Crystal record: K3VO4 (Imm2)

This crystal was derived from Tl3VO4 (Imm2) by replacing Tl by K.

The geometry is from r2SCAN (our DFT code, 500 eV cutoff) under symmetry constraints. Values from the hybrid HSE06 (our DFT code) and PBEsol (GPAW) follow a separate relaxation.

Computing times, on virtual CPUs of a shared AMD EPYC server
Method | k-points | One run
r2SCAN (our DFT code) | 9×9×9 | 3.2 min on 1 CPU
PBEsol (GPAW) | 9×9×9 | not given
r2SCAN (our DFT code, second run) | 9×9×9 | 1.9 min on 1 CPU
HISS (our DFT code) | 9×9×9 | 64 s on 12 CPUs
HSE06 (our DFT code) | 9×9×9 | 74 s on 12 CPUs
HSE06 (VASP) | 5×5×5 | not given
One run is the wall time to compute the 8-atom cell from scratch, at fixed geometry with those k-points, plus any analysis of its bands, orbitals and charges, which differs between methods.

A machine-learned potential finds that this structure, once disturbed, distorts and gains at least 51 meV per atom.

The crystal is orthorhombic (Imm2). Its primitive cell in extended XYZ format, in Å:
8
Lattice="-2.9838 3.1442 -4.1018 2.9838 3.1442 4.1018 2.9838 -3.1442 -4.1018" pbc="T T T"
O 1.597 1.881 0
O 1.386 -1.263 -4.102
O 0 0.683 -2.674
O 0 0.683 -5.53
V 2.984 2.872 0
K 0 6.283 0
K 0 3.115 -1.919
K 2.984 -0.029 -2.182

Property | Method and value
Band gap (eV) | r2SCAN gives 3.77, HSE06 gives 4.53, PBEsol gives 3.23
Formation energy (eV/atom) | r2SCAN gives −2.293, HSE06 gives −2.159, PBEsol gives −2.110
Volume per atom (Å³) | r2SCAN gives 19.24, HSE06 gives 19.94, PBEsol gives 19.24
Harmonic-mean electron mass (m_e) | r2SCAN gives 0.703, HSE06 gives 0.698, PBEsol gives 0.694

In r2SCAN the gap is direct; the valence edge is mainly O p; the conduction edge is mainly K s. Local-orbital LDA in the program SIESTA disagrees on the volume per atom, giving 17.64 Å³. LDA in our DFT code disagrees on the volume per atom, giving 17.69 Å³.

At 0 K, HSE06 finds it unstable, with imaginary vibration at the zone centre (down to 91i cm⁻¹).